Relaxed structures: SiGe

Films of SiGe with (0001) faces were cut to different thicknesses. Hydrogen caps every broken bond. The in-plane lattice was held at the bulk's, and all atoms relaxed.

The (0001) surface of SiGe (P-6m2), 6.5 Å film, hydrogen-capped, relaxed in r2SCAN (VASP):
6
Lattice="3.9068 0 0 -1.9534 3.3834 0 0 0 20.1154" pbc="T T F"
H 0 2.256 6.559
Ge 0 2.256 8.097
Si 1.953 1.128 8.877
Si 1.953 1.128 11.238
Ge 0 2.256 12.019
H 0 2.256 13.556

The (0001) surface of SiGe (P-6m2), 19.4 Å film, hydrogen-capped, relaxed in r2SCAN (VASP):
14
Lattice="3.9068 0 0 -1.9534 3.3834 0 0 0 33.0429" pbc="T T F"
H 0 2.256 6.56
Ge 0 2.256 8.098
Si 1.953 1.128 8.881
Si 1.953 1.128 11.246
Ge 0 2.256 12.059
Ge 0 2.256 14.526
Si 1.953 1.128 15.338
Si 1.953 1.128 17.705
Ge 0 2.256 18.517
Ge 0 2.256 20.984
Si 1.953 1.128 21.797
Si 1.953 1.128 24.162
Ge 0 2.256 24.944
H 0 2.256 26.483
